Relaxed structures: TlGaSSe

A uniaxial stress strained TlGaSSe along [11-20]. Positive strain is tensile. Indices refer to the conventional cell of the ordered crystal (P63mc). The atoms and the rest of the lattice relaxed, so that the only stress is the imposed one.

TlGaSSe (P63mc), relaxed in HSE06+D3 (VASP):
{"group": "P6_3mc", "cell": {"a": 3.823, "c": 16.529}, "sites": [["Ga", "2b", "1/3", "2/3", 0.1628], ["S", "2b", "1/3", "2/3", 0.6061], ["Se", "2b", "1/3", "2/3", 0.9098], ["Tl", "2b", "1/3", "2/3", 0.3212]]}

TlGaSSe (P63mc), +1.2% uniaxial strain along [11-20], relaxed in HSE06+D3 (VASP):
{"group": "Cmc2_1", "cell": {"a": 3.869, "b": 6.599, "c": 16.485}, "sites": [["Ga", "4a", 0, 0.3369, 0.8374], ["S", "4a", 0, 0.3291, 0.3938], ["Se", "4a", 0, 0.3293, 0.0903], ["Tl", "4a", 0, 0.3348, 0.6785]]}

TlGaSSe (P63mc), +1.2% uniaxial strain along [11-20], relaxed in rev-vdW-DF2 (VASP):
{"group": "Cmc2_1", "cell": {"a": 3.905, "b": 6.663, "c": 16.195}, "sites": [["Ga", "4a", 0, 0.3354, 0.8402], ["S", "4a", 0, 0.3305, 0.3988], ["Se", "4a", 0, 0.3309, 0.0842], ["Tl", "4a", 0, 0.3332, 0.6768]]}

TlGaSSe (P63mc), +1.2% uniaxial strain along [11-20], relaxed in r2SCAN+D3(BJ) (VASP):
{"group": "Cmc2_1", "cell": {"a": 3.864, "b": 6.589, "c": 16.241}, "sites": [["Ga", "4a", 0, 0.3364, 0.8389], ["S", "4a", 0, 0.3294, 0.3962], ["Se", "4a", 0, 0.3294, 0.0867], ["Tl", "4a", 0, 0.3346, 0.6781]]}

TlGaSSe (P63mc), +2.4% uniaxial strain along [11-20], relaxed in HSE06+D3 (VASP):
{"group": "Cmc2_1", "cell": {"a": 3.915, "b": 6.577, "c": 16.439}, "sites": [["Ga", "4a", 0, 0.3386, 0.8377], ["S", "4a", 0, 0.3267, 0.3937], ["Se", "4a", 0, 0.3273, 0.0903], ["Tl", "4a", 0, 0.3344, 0.6783]]}

TlGaSSe (P63mc), +2.4% uniaxial strain along [11-20], relaxed in rev-vdW-DF2 (VASP):
{"group": "Cmc2_1", "cell": {"a": 3.951, "b": 6.642, "c": 16.139}, "sites": [["Ga", "4a", 0, 0.339, 0.8406], ["S", "4a", 0, 0.3261, 0.3988], ["Se", "4a", 0, 0.3265, 0.0841], ["Tl", "4a", 0, 0.335, 0.6765]]}

TlGaSSe (P63mc), +2.4% uniaxial strain along [11-20], relaxed in r2SCAN+D3(BJ) (VASP):
{"group": "Cmc2_1", "cell": {"a": 3.91, "b": 6.569, "c": 16.197}, "sites": [["Ga", "4a", 0, 0.3372, 0.8392], ["S", "4a", 0, 0.3278, 0.3961], ["Se", "4a", 0, 0.3274, 0.0869], ["Tl", "4a", 0, 0.3341, 0.6779]]}

TlGaSSe (P63mc), +3.6% uniaxial strain along [11-20], relaxed in HSE06+D3 (VASP):
{"group": "Cmc2_1", "cell": {"a": 3.961, "b": 6.553, "c": 16.403}, "sites": [["Ga", "4a", 0, 0.3437, 0.8378], ["S", "4a", 0, 0.3208, 0.3936], ["Se", "4a", 0, 0.3214, 0.0905], ["Tl", "4a", 0, 0.3377, 0.6781]]}

TlGaSSe (P63mc), +3.6% uniaxial strain along [11-20], relaxed in rev-vdW-DF2 (VASP):
{"group": "Cmc2_1", "cell": {"a": 3.998, "b": 6.62, "c": 16.078}, "sites": [["Ga", "4a", 0, 0.3425, 0.841], ["S", "4a", 0, 0.3218, 0.3987], ["Se", "4a", 0, 0.3225, 0.0841], ["Tl", "4a", 0, 0.3364, 0.6762]]}

TlGaSSe (P63mc), +3.6% uniaxial strain along [11-20], relaxed in r2SCAN+D3(BJ) (VASP):
{"group": "Cmc2_1", "cell": {"a": 3.956, "b": 6.548, "c": 16.128}, "sites": [["Ga", "4a", 0, 0.3431, 0.8396], ["S", "4a", 0, 0.3212, 0.3961], ["Se", "4a", 0, 0.3223, 0.0867], ["Tl", "4a", 0, 0.3366, 0.6775]]}

TlGaSSe (P63mc), +3.6% uniaxial strain along [11-20], other dimensions held, relaxed in HSE06+D3 (VASP):
{"group": "Cmc2_1", "cell": {"a": 3.961, "b": 6.622, "c": 16.535}, "sites": [["Ga", "4a", 0, 0.3413, 0.8372], ["S", "4a", 0, 0.324, 0.3921], ["Se", "4a", 0, 0.3246, 0.0922], ["Tl", "4a", 0, 0.3363, 0.6785]]}

TlGaSSe (P63mc), +3.6% uniaxial strain along [11-20], other dimensions held, relaxed in rev-vdW-DF2 (VASP):
{"group": "Cmc2_1", "cell": {"a": 3.998, "b": 6.683, "c": 16.252}, "sites": [["Ga", "4a", 0, 0.3394, 0.8402], ["S", "4a", 0, 0.3256, 0.3972], ["Se", "4a", 0, 0.3259, 0.086], ["Tl", "4a", 0, 0.3347, 0.6766]]}

TlGaSSe (P63mc), +3.6% uniaxial strain along [11-20], other dimensions held, relaxed in r2SCAN+D3(BJ) (VASP):
{"group": "Cmc2_1", "cell": {"a": 3.956, "b": 6.614, "c": 16.264}, "sites": [["Ga", "4a", 0, 0.3406, 0.8391], ["S", "4a", 0, 0.3245, 0.3947], ["Se", "4a", 0, 0.3252, 0.0883], ["Tl", "4a", 0, 0.3356, 0.6779]]}
